Relaxed structures: Sn2Si2CGe3

One point defect at a time was put into Sn2Si2CGe3: C vacancy (next to 4 Sn); Si vacancy (next to 1 C); Ge vacancy (next to 3 Si and 1 Sn). The perfect cell has 32 atoms. Its lattice was held, and the atoms relaxed.

Sn2Si2CGe3 (Cmm2), relaxed in r2SCAN (our DFT code):
{"group": "Cmm2", "cell": {"a": 7.872, "b": 15.643, "c": 5.561}, "sites": [["C", "2a", 0, 0, 0.3074], ["C", "2b", 0, 0.5, 0.2523], ["Ge", "4e", 0, 0.2404, 0.2268], ["Ge", "8f", 0.2336, 0.1234, 0.7478], ["Si", "4c", 0.25, 0.25, 0.9767], ["Si", "4e", 0, 0.1069, 0.4782], ["Sn", "4d", 0.2446, 0, 0.0626], ["Sn", "4e", 0, 0.3848, 0.4802]]}

Sn2Si2CGe3 (Cmm2), relaxed in LDA (CP2K):
{"group": "Cmm2", "cell": {"a": 7.743, "b": 15.417, "c": 5.484}, "sites": [["C", "2a", 0, 0, 0.3042], ["C", "2b", 0, 0.5, 0.2533], ["Ge", "4e", 0, 0.2408, 0.2286], ["Ge", "8f", 0.2344, 0.1229, 0.748], ["Si", "4c", 0.25, 0.25, 0.9769], ["Si", "4e", 0, 0.107, 0.4774], ["Sn", "4d", 0.2452, 0, 0.0618], ["Sn", "4e", 0, 0.3851, 0.4806]]}

A neutral C vacancy (next to 4 Sn) in Sn2Si2CGe3 (Cmm2), 32-atom cell, relaxed in r2SCAN (our DFT code):
{"group": "C2", "cell": {"a": 15.745, "b": 11.123, "c": 8.756, "beta": 116.71}, "sites": [["C", "2a", 0, 0.6233, 0], ["C", "4c", 0.2413, 0.5951, 0.9961], ["Ge", "4c", 0.0674, 0.8847, 0.7571], ["Ge", "4c", 0.0701, 0.3675, 0.7602], ["Ge", "4c", 0.1276, 0.6371, 0.5199], ["Ge", "4c", 0.1328, 0.1381, 0.5253], ["Ge", "4c", 0.1935, 0.8787, 0.2466], ["Ge", "4c", 0.1948, 0.3724, 0.2429], ["Si", "2b", 0, 0.2594, 0.5], ["Si", "2b", 0, 0.7694, 0.5], ["Si", "4c", 0.1919, 0.507, 0.7853], ["Si", "4c", 0.1993, 0.0098, 0.7909], ["Si", "4c", 0.2483, 0.7625, 0.4994], ["Sn", "4c", 0.0579, 0.5083, 0.2294], ["Sn", "4c", 0.0608, 0.0304, 0.2205], ["Sn", "4c", 0.1248, 0.7206, 0.9986], ["Sn", "4c", 0.1331, 0.1996, 0.008]]}

A neutral C vacancy (next to 4 Sn) in Sn2Si2CGe3 (Cmm2), 32-atom cell, relaxed in PBEsol (our DFT code):
{"group": "C2", "cell": {"a": 15.695, "b": 11.107, "c": 8.734, "beta": 116.7}, "sites": [["C", "2a", 0, 0.1238, 0], ["C", "4c", 0.2415, 0.0952, 0.997], ["Ge", "4c", 0.0685, 0.3827, 0.7562], ["Ge", "4c", 0.0722, 0.8689, 0.7603], ["Ge", "4c", 0.1284, 0.1367, 0.5199], ["Ge", "4c", 0.1337, 0.6374, 0.5285], ["Ge", "4c", 0.1906, 0.3817, 0.2453], ["Ge", "4c", 0.1918, 0.8695, 0.2393], ["Si", "2b", 0, 0.2673, 0.5], ["Si", "2b", 0, 0.7601, 0.5], ["Si", "4c", 0.1936, 0.009, 0.7851], ["Si", "4c", 0.201, 0.5081, 0.792], ["Si", "4c", 0.2481, 0.2633, 0.4987], ["Sn", "4c", 0.0556, 0.5339, 0.2194], ["Sn", "4c", 0.0567, 0.0087, 0.2287], ["Sn", "4c", 0.1254, 0.2202, 0.9998], ["Sn", "4c", 0.1307, 0.6971, 0.0006]]}

A neutral C vacancy (next to 4 Sn) in Sn2Si2CGe3 (Cmm2), 32-atom cell, relaxed in LDA (CP2K):
{"group": "C2", "cell": {"a": 15.485, "b": 10.968, "c": 8.626, "beta": 116.67}, "sites": [["C", "2a", 0, 0.1231, 0], ["C", "4c", 0.2408, 0.0963, 0.9954], ["Ge", "4c", 0.067, 0.3851, 0.7585], ["Ge", "4c", 0.0696, 0.867, 0.7614], ["Ge", "4c", 0.1273, 0.1363, 0.5193], ["Ge", "4c", 0.1329, 0.6368, 0.5255], ["Ge", "4c", 0.1927, 0.3788, 0.2455], ["Ge", "4c", 0.1943, 0.8721, 0.2421], ["Si", "2b", 0, 0.27, 0.5], ["Si", "2b", 0, 0.7591, 0.5], ["Si", "4c", 0.1915, 0.0068, 0.7846], ["Si", "4c", 0.1994, 0.5101, 0.7914], ["Si", "4c", 0.2482, 0.2623, 0.4991], ["Sn", "4c", 0.0579, 0.0084, 0.2289], ["Sn", "4c", 0.061, 0.5315, 0.22], ["Sn", "4c", 0.1244, 0.2211, 0.9984], ["Sn", "4c", 0.133, 0.6993, 0.0083]]}

A neutral Si vacancy (next to 1 C) in Sn2Si2CGe3 (Cmm2), 32-atom cell, relaxed in r2SCAN (our DFT code) (doubtful: the result may have an error that comes from the set-up or the analysis):
31
Lattice="3.9362 -7.8214 0 7.8724 0 5.5615 -7.8724 0 5.5615" pbc="T T T"
C 0.007 -0.027 1.736
Si 3.95 -6.169 2.647
Sn -0.02 -6.033 2.693
Sn 4.154 -1.85 2.706
Si -0.001 -1.688 2.686
Ge 2.103 -5.897 4.124
Ge 5.812 -5.86 4.117
Ge 6.488 -1.969 4.128
Ge -2.107 -5.939 4.198
Ge -1.924 -1.958 4.173
Ge 1.923 -1.942 4.178
Si -1.919 -3.955 5.468
Si 1.942 -3.951 5.455
Si 5.931 -3.897 5.454
Sn 5.807 -7.786 5.908
Sn -5.951 -0.112 5.923
Sn 5.953 -0.073 5.929
Sn -1.877 -0.002 5.914
Ge -3.917 -4.078 6.811
Ge 3.922 -3.957 6.815
Ge 7.865 -3.784 6.886
Ge 0.018 -3.748 6.898
C 7.823 -7.812 6.965
C 3.93 -7.423 7.014
C -3.89 -0.083 6.963
Sn 0.022 -6.051 8.166
Si 3.925 -6.04 8.218
Sn 3.717 -1.761 8.272
Ge 1.367 -2 9.662
Ge 2.07 -5.908 9.753
Si 1.922 -3.903 11.018

A neutral Si vacancy (next to 1 C) in Sn2Si2CGe3 (Cmm2), 32-atom cell, relaxed in PBEsol (our DFT code) (doubtful: the result may have an error that comes from the set-up or the analysis):
31
Lattice="3.9238 -7.8027 0 7.8475 0 5.5534 -7.8475 0 5.5534" pbc="T T T"
C 0.002 -0.034 1.718
Si 3.935 -6.161 2.625
Sn -0.02 -6.012 2.679
Sn 4.127 -1.845 2.702
Si -0.002 -1.685 2.673
Ge 2.098 -5.886 4.126
Ge 5.788 -5.85 4.11
Ge 6.477 -1.951 4.067
Ge -2.094 -5.928 4.213
Ge -1.904 -1.959 4.176
Ge 1.907 -1.942 4.18
Si 5.901 -3.867 5.424
Si -1.88 -3.945 5.492
Si 1.92 -3.946 5.474
Sn 5.786 -7.772 5.916
Sn -5.93 -0.149 5.907
Sn 5.927 -0.095 5.923
Sn -1.863 -0.008 5.924
Ge -3.91 -4.07 6.791
Ge 3.915 -3.953 6.815
Ge 7.839 -3.763 6.859
C -3.881 -0.087 6.946
C 7.801 -7.791 6.953
C 3.923 -7.434 7.032
Ge 0.031 -3.664 6.978
Sn 0.021 -6.04 8.14
Si 3.916 -6.032 8.219
Sn 3.72 -1.748 8.267
Ge 1.33 -1.992 9.564
Ge 2.06 -5.901 9.748
Si 1.916 -3.866 10.972

A neutral Si vacancy (next to 1 C) in Sn2Si2CGe3 (Cmm2), 32-atom cell, relaxed in LDA (CP2K) (doubtful: the result may have an error that comes from the set-up or the analysis):
31
Lattice="3.8713 -7.7087 0 7.7426 0 5.4839 -7.7426 0 5.4839" pbc="T T T"
C 0.003 -0.031 1.692
Si 3.882 -6.08 2.602
Si -0.001 -1.67 2.641
Sn -0.019 -5.948 2.653
Sn 4.075 -1.818 2.665
Ge 6.38 -1.926 4.038
Ge 2.059 -5.819 4.074
Ge 5.72 -5.788 4.06
Ge -1.891 -1.931 4.12
Ge 1.893 -1.917 4.126
Ge -2.059 -5.855 4.151
Si -1.863 -3.895 5.416
Si 1.894 -3.898 5.402
Si 5.83 -3.832 5.363
Sn 5.714 -7.684 5.825
Sn -5.847 -0.12 5.828
Sn 5.845 -0.082 5.837
Sn -1.847 -0.011 5.831
Ge -3.854 -4.01 6.717
Ge 3.86 -3.902 6.731
Ge 7.736 -3.737 6.786
C 7.692 -7.699 6.874
C 3.867 -7.327 6.906
Ge 0.024 -3.641 6.878
C -3.826 -0.079 6.867
Sn 0.018 -5.962 8.046
Si 3.863 -5.965 8.113
Sn 3.666 -1.735 8.156
Ge 1.338 -1.959 9.486
Ge 2.025 -5.833 9.619
Si 1.891 -3.834 10.846

A neutral Ge vacancy (next to 3 Si and 1 Sn) in Sn2Si2CGe3 (Cmm2), 32-atom cell, relaxed in r2SCAN (our DFT code):
31
Lattice="3.9362 -7.8214 0 7.8724 0 5.5615 -7.8724 0 5.5615" pbc="T T T"
C -0.027 -0.037 1.718
Si 3.948 -6.173 2.665
Sn -0.013 -6.031 2.731
Si -0.011 -1.716 2.7
Sn 3.866 -1.73 2.708
Ge 5.939 -5.864 3.998
Ge 6.028 -1.91 4.116
Ge -2.165 -5.904 4.216
Ge 2.129 -5.919 4.207
Ge -1.753 -2.121 4.322
Ge 1.777 -2.053 4.298
Si 5.941 -3.921 5.363
Si 1.877 -4.071 5.648
Si -1.867 -4.109 5.699
Sn 5.919 -7.801 5.886
Sn 9.842 -7.773 5.878
Sn -5.979 -0.059 5.903
Sn -1.917 -0.068 5.911
Ge 3.986 -4.046 6.795
Ge 7.863 -3.778 6.838
C -0.02 -7.767 6.925
Ge -3.979 -4.071 6.858
C 3.958 -0.019 7.019
C 3.962 -7.717 7.263
Sn -0.017 -5.604 7.618
Si 3.918 -6.061 8.208
Sn 4.025 -1.848 8.284
Si 0.019 -1.465 8.291
Ge 1.939 -5.836 9.555
Ge 1.856 -1.975 9.676
Si 1.937 -3.939 10.967

A neutral Ge vacancy (next to 3 Si and 1 Sn) in Sn2Si2CGe3 (Cmm2), 32-atom cell, relaxed in PBEsol (our DFT code):
31
Lattice="3.9238 -7.8027 0 7.8475 0 5.5534 -7.8475 0 5.5534" pbc="T T T"
C -0.033 -0.03 1.714
Si 3.942 -6.154 2.657
Sn -0.017 -6.021 2.736
Si -0.01 -1.701 2.686
Sn 3.861 -1.709 2.72
Ge 5.937 -5.858 3.99
Ge 6.048 -1.895 4.095
Ge -2.172 -5.868 4.228
Ge 2.126 -5.878 4.214
Ge -1.735 -2.117 4.322
Ge 1.763 -2.047 4.3
Si 5.912 -3.904 5.346
Si -1.8 -4.083 5.737
Si 1.809 -4.044 5.686
Sn 5.899 -7.779 5.892
Sn 9.815 -7.763 5.885
Sn -5.967 -0.061 5.899
Sn -1.907 -0.059 5.907
Ge 3.957 -4.038 6.789
Ge 7.834 -3.766 6.831
C -0.026 -7.753 6.913
Ge -3.951 -4.053 6.854
C 3.949 -0.023 7.016
C 3.957 -7.706 7.238
Sn -0.013 -5.587 7.586
Si 0.02 -1.564 8.138
Si 3.9 -6.063 8.188
Sn 4.008 -1.844 8.287
Ge 1.921 -5.836 9.545
Ge 1.813 -1.966 9.647
Si 1.941 -3.924 10.951

A neutral Ge vacancy (next to 3 Si and 1 Sn) in Sn2Si2CGe3 (Cmm2), 32-atom cell, relaxed in LDA (CP2K):
31
Lattice="3.8713 -7.7087 0 7.7426 0 5.4839 -7.7426 0 5.4839" pbc="T T T"
C -0.031 -0.028 1.681
Si 3.88 -6.074 2.628
Sn -0.013 -5.946 2.697
Si -0.01 -1.684 2.655
Sn 3.815 -1.698 2.687
Ge 5.841 -5.783 3.952
Ge 5.955 -1.871 4.043
Ge -2.122 -5.8 4.175
Ge 2.081 -5.81 4.162
Ge 1.752 -2.012 4.241
Ge -1.726 -2.079 4.262
Si 5.829 -3.852 5.286
Si 1.792 -3.99 5.612
Si -1.776 -4.028 5.664
Sn 5.826 -7.69 5.804
Sn 9.677 -7.676 5.795
Sn -5.881 -0.058 5.805
Sn -1.889 -0.056 5.815
Ge 3.903 -3.982 6.717
Ge 7.732 -3.728 6.748
C -0.028 -7.671 6.826
Ge -3.895 -3.995 6.773
C 3.897 -0.021 6.929
C 3.902 -7.618 7.14
Sn -0.018 -5.548 7.532
Si 0.019 -1.555 8.039
Si 3.856 -5.991 8.094
Sn 3.948 -1.82 8.182
Ge 1.908 -5.764 9.435
Ge 1.798 -1.938 9.525
Si 1.918 -3.872 10.813
